Relaxed structures: FeTeO3F

One point defect at a time was put into FeTeO3F: O vacancy (site 1 of 3); O vacancy (site 3 of 3); Cu interstitial. The perfect cell has 48 atoms. Its lattice was held, and the atoms relaxed.

FeTeO3F (P21/c), spin-polarized, not the ground state, relaxed in r2SCAN:
{"group": "P2_1/c", "cell": {"a": 5.127, "b": 5.062, "c": 12.852, "beta": 105.7}, "sites": [["F", "4e", 0.2394, 0.5639, 0.0108], ["Fe", "4e", 0.1111, 0.2445, 0.0722], ["O", "4e", 0.0756, 0.0795, 0.7026], ["O", "4e", 0.1236, 0.0661, 0.9286], ["O", "4e", 0.4541, 0.1054, 0.1565], ["Te", "4e", 0.3203, 0.1968, 0.8321]]}

FeTeO3F (P21/c), spin-polarized, not the ground state, relaxed in PBEsol:
{"group": "P2_1/c", "cell": {"a": 5.058, "b": 5.012, "c": 12.818, "beta": 105.72}, "sites": [["F", "4e", 0.2471, 0.5658, 0.0153], ["Fe", "4e", 0.1099, 0.2398, 0.0727], ["O", "4e", 0.0626, 0.0822, 0.7015], ["O", "4e", 0.1366, 0.0662, 0.9317], ["O", "4e", 0.4455, 0.0944, 0.1641], ["Te", "4e", 0.3191, 0.2132, 0.8298]]}

A neutral O vacancy (site 1 of 3) in FeTeO3F (P21/c), 48-atom cell, spin-polarized, not the ground state, relaxed in r2SCAN:
47
Lattice="-5.1266 5.0621 0.0032 -5.1266 -5.0621 0.0032 1.6572 0 12.3715" pbc="T T T"
F -3.931 -2.902 0.2
F -3.937 2.181 0.18
Fe -4.73 -1.116 0.708
O -0.912 0.337 0.883
O -6.041 0.351 0.928
Fe -4.84 3.808 0.888
O -3.371 -0.564 1.982
O -8.5 -0.546 1.954
Te -7.388 0.994 2.095
Te -2.275 0.967 2.065
O -5.474 2.931 2.516
O -6.599 0.369 3.702
O -1.374 0.494 3.654
Te -4.699 -1.556 4.103
Te -4.649 3.522 4.103
O -3.523 1.994 4.235
O -3.542 -3.042 4.277
O -5.999 -2.183 5.345
Fe -7.199 1.281 5.319
Fe -2.073 1.301 5.31
O -5.998 2.85 5.284
F -2.931 -0.334 5.992
F -8.07 -0.328 6.08
F -5.689 0.318 6.336
F -0.546 0.322 6.278
Fe -1.408 -1.299 7.046
O -2.626 -2.856 7.066
Fe -6.557 -1.291 7.12
O -2.613 2.185 7.074
O -5.084 -1.998 8.149
O -5.074 3.053 8.088
Te -3.953 -3.52 8.291
Te -3.948 1.527 8.298
O -7.186 -0.413 8.723
O -1.988 -0.379 8.651
O -3.123 -2.905 9.876
O -3.181 2.164 9.878
Te -1.14 -0.996 10.223
Te -6.377 -1.034 10.317
O -5.236 0.469 10.448
O -0.041 0.547 10.389
O -2.471 -0.303 11.402
Fe -3.735 -3.81 11.497
O -7.703 -0.344 11.518
Fe -3.791 1.177 11.533
F -4.661 2.88 12.24
F -4.612 -2.19 12.329

A neutral O vacancy (site 1 of 3) in FeTeO3F (P21/c), 48-atom cell, spin-polarized, not the ground state, relaxed in PBEsol:
47
Lattice="-5.0576 5.0116 0.0117 -5.0576 -5.0116 0.0117 1.6142 0 12.3348" pbc="T T T"
F -3.861 2.14 0.243
F -3.887 -2.867 0.319
Fe -4.675 -1.091 0.746
O -0.962 0.325 0.837
O -5.999 0.324 0.905
Fe -4.786 3.791 0.898
O -3.393 -0.489 2.048
O -8.455 -0.49 2.05
Te -2.246 1.045 2.084
Te -7.287 1.055 2.136
O -5.468 2.914 2.504
O -6.452 0.367 3.719
O -1.3 0.505 3.652
Te -4.647 -1.457 4.037
O -3.415 2.029 4.129
Te -4.592 3.568 4.07
O -3.438 -2.968 4.164
Fe -7.121 1.301 5.304
Fe -2.042 1.32 5.288
O -5.877 2.824 5.313
O -5.881 -2.151 5.352
F -2.915 -0.325 5.921
F -7.999 -0.33 6.024
F -0.52 0.337 6.318
F -5.607 0.335 6.386
O -2.658 -2.82 7.014
Fe -1.412 -1.296 7.03
O -2.638 2.173 7.019
Fe -6.477 -1.292 7.098
O -5.097 -2.031 8.219
O -5.085 2.983 8.178
Te -3.914 -3.565 8.299
Te -3.904 1.441 8.306
O -2.047 -0.397 8.631
O -7.158 -0.421 8.69
O -3.049 -2.892 9.873
O -3.083 2.12 9.874
Te -1.146 -1.081 10.172
Te -6.304 -1.099 10.264
O -5.114 0.421 10.338
O -0.005 0.477 10.282
O -2.416 -0.319 11.439
Fe -3.706 -3.802 11.471
O -7.561 -0.339 11.532
Fe -3.755 1.14 11.499
F -4.64 2.839 12.159
F -4.594 -2.156 12.265

A neutral O vacancy (site 3 of 3) in FeTeO3F (P21/c), 48-atom cell, spin-polarized, not the ground state, relaxed in r2SCAN:
47
Lattice="-5.1266 5.0621 0.0032 -5.1266 -5.0621 0.0032 1.6572 0 12.3715" pbc="T T T"
F -3.92 2.187 0.131
F -4.009 -2.874 0.168
Fe -4.882 -1.237 0.872
O -0.993 0.345 0.921
O -6.035 0.357 0.864
Fe -4.82 3.892 0.858
O -8.503 -0.456 1.949
O -3.432 -0.536 1.973
Te -7.361 1.045 2.076
Te -2.317 1.001 2.116
O -5.506 -2.121 2.499
O -5.411 2.893 2.515
O -6.57 0.415 3.684
O -1.478 0.377 3.695
Te -4.648 -1.492 4.059
Te -4.649 3.551 4.086
O -3.486 -2.991 4.188
O -3.503 2.048 4.344
O -5.902 -2.24 5.312
Fe -2.033 1.275 5.313
Fe -7.183 1.367 5.255
O -5.989 2.902 5.313
F -2.94 -0.338 6.096
F -8.195 -0.165 6.112
F -5.686 0.338 6.3
F -0.552 0.319 6.356
Fe -6.652 -1.25 6.873
O -2.577 -2.903 7.124
Fe -1.406 -1.289 7.098
O -2.513 2.182 7.144
O -5.011 3.095 8.11
Te -3.91 1.548 8.277
Te -3.589 -3.952 8.351
O -7.255 -0.261 8.647
O -2.067 -0.444 8.714
O -3.162 -2.959 9.848
O -3.125 2.154 9.876
Te -1.245 -1.068 10.304
Te -6.322 -0.984 10.279
O -0.03 0.379 10.376
O -5.197 0.508 10.401
O -7.613 -0.365 11.476
O -2.546 -0.336 11.504
Fe -3.727 1.254 11.512
Fe -3.832 -3.893 11.577
F -4.73 -2.104 12.1
F -4.649 2.877 12.204

A neutral O vacancy (site 3 of 3) in FeTeO3F (P21/c), 48-atom cell, spin-polarized, not the ground state, relaxed in PBEsol:
47
Lattice="-5.0576 5.0116 0.0117 -5.0576 -5.0116 0.0117 1.6142 0 12.3348" pbc="T T T"
F -3.946 -2.853 0.194
F -3.861 2.162 0.214
Fe -4.792 -1.174 0.879
O -6.023 0.343 0.852
O -1.005 0.362 0.865
Fe -4.789 3.856 0.879
O -8.473 -0.433 2.038
O -3.429 -0.454 2.051
Te -7.29 1.093 2.124
Te -2.26 1.095 2.143
O -5.472 -2.084 2.48
O -5.429 2.884 2.499
O -6.462 0.406 3.712
O -1.374 0.395 3.688
Te -4.594 -1.389 4.03
Te -4.59 3.585 4.048
O -3.398 -2.91 4.111
O -3.394 2.059 4.216
O -5.798 -2.195 5.338
Fe -2.001 1.277 5.299
Fe -7.099 1.394 5.269
O -5.854 2.865 5.34
F -2.937 -0.342 6.026
F -8.109 -0.222 6.076
F -5.588 0.331 6.371
F -0.535 0.327 6.388
Fe -6.594 -1.245 6.855
O -2.626 -2.882 7.08
Fe -1.413 -1.305 7.081
O -2.512 2.167 7.119
O -5.026 3.011 8.196
Te -3.608 -3.966 8.335
Te -3.862 1.459 8.314
O -7.176 -0.324 8.615
O -2.104 -0.438 8.688
O -3.11 -2.945 9.828
O -3.043 2.128 9.892
Te -1.234 -1.136 10.244
Te -6.242 -1.065 10.278
O 0.031 0.324 10.273
O -5.089 0.45 10.318
Fe -3.787 -3.86 11.519
O -7.496 -0.362 11.5
O -2.467 -0.336 11.507
Fe -3.701 1.201 11.505
F -4.728 -2.083 11.977
F -4.645 2.863 12.143

A neutral Cu interstitial in FeTeO3F (P21/c), 48-atom cell, spin-polarized, not the ground state, relaxed in r2SCAN:
49
Lattice="-5.1266 5.0621 0.0032 -5.1266 -5.0621 0.0032 1.6572 0 12.3715" pbc="T T T"
F -3.922 -2.824 0.096
F -3.96 2.217 0.106
Fe -4.813 -1.208 0.907
O -6.006 0.353 0.905
O -0.899 0.355 0.858
Fe -4.838 3.83 0.898
O -8.484 -0.517 1.892
O -3.338 -0.501 1.921
Te -7.356 1.003 2.118
Te -2.223 1.03 2.075
O -5.438 -2.111 2.499
O -5.413 2.912 2.497
O -1.375 0.406 3.638
O -6.582 0.358 3.692
Te -4.626 -1.496 4.096
Te -4.577 3.519 4.082
O -3.502 -3.013 4.216
O -3.452 1.991 4.22
O -5.937 -2.18 5.317
Fe -7.196 1.342 5.331
Fe -1.974 1.28 5.262
O -5.92 2.851 5.254
F -2.892 -0.331 6.026
F -8.051 -0.365 6.066
F -0.502 0.329 6.29
F -5.673 0.352 6.379
Fe -1.398 -1.389 6.987
O -2.571 2.175 7.047
O -2.749 -2.9 7.062
Fe -6.565 -1.268 7.056
O -5.142 2.76 8.088
Te -4.105 -3.562 8.224
O -5.138 -1.993 8.189
Te -3.806 1.348 8.215
O -7.175 -0.409 8.737
O -1.941 -0.319 8.67
Cu -6.362 1.74 9.301
O -3.124 -3.013 9.794
O -3.172 2.069 9.851
Te -6.46 -1.146 10.335
Te -1.206 -0.806 10.326
O -5.353 0.44 10.504
O -0.187 0.782 10.457
Fe -3.758 -3.784 11.514
O -7.809 -0.388 11.451
O -2.637 -0.313 11.468
Fe -3.857 1.239 11.507
F -4.652 -2.155 12.225
F -4.707 2.855 12.234

A neutral Cu interstitial in FeTeO3F (P21/c), 48-atom cell, spin-polarized, not the ground state, relaxed in PBEsol:
49
Lattice="-5.0576 5.0116 0.0117 -5.0576 -5.0116 0.0117 1.6142 0 12.3348" pbc="T T T"
F -3.852 -2.816 0.17
F -3.889 2.183 0.163
O -0.964 0.348 0.82
Fe -4.776 -1.169 0.912
O -6 0.357 0.884
Fe -4.789 3.825 0.899
O -8.461 -0.452 2.025
O -3.383 -0.447 2.025
Te -2.219 1.096 2.098
Te -7.28 1.086 2.151
O -5.44 -2.085 2.494
O -5.428 2.897 2.487
O -1.324 0.415 3.647
O -6.441 0.388 3.709
Te -4.551 3.569 4.047
O -3.409 -2.948 4.131
Te -4.577 -1.405 4.06
O -3.375 2.032 4.134
Fe -1.96 1.3 5.241
O -5.818 -2.159 5.342
Fe -7.111 1.337 5.305
O -5.84 2.834 5.295
F -7.968 -0.345 6.013
F -2.898 -0.314 5.999
F -0.492 0.317 6.34
F -5.572 0.366 6.4
O -2.741 -2.848 7.005
Fe -1.391 -1.379 7.005
O -2.581 2.17 6.996
Fe -6.474 -1.261 7.054
O -5.119 2.743 8.124
Te -4.046 -3.591 8.235
O -5.128 -2.023 8.25
Te -3.749 1.281 8.205
O -1.99 -0.342 8.631
O -7.116 -0.415 8.726
Cu -6.26 1.57 9.251
O -3.038 -2.968 9.782
O -3.091 2.054 9.835
Te -6.378 -1.265 10.304
Te -1.195 -0.887 10.285
O -0.111 0.691 10.322
O -5.205 0.336 10.408
Fe -3.693 -3.779 11.497
O -7.644 -0.394 11.472
O -2.546 -0.301 11.49
Fe -3.831 1.194 11.478
F -4.632 -2.122 12.13
F -4.69 2.853 12.123
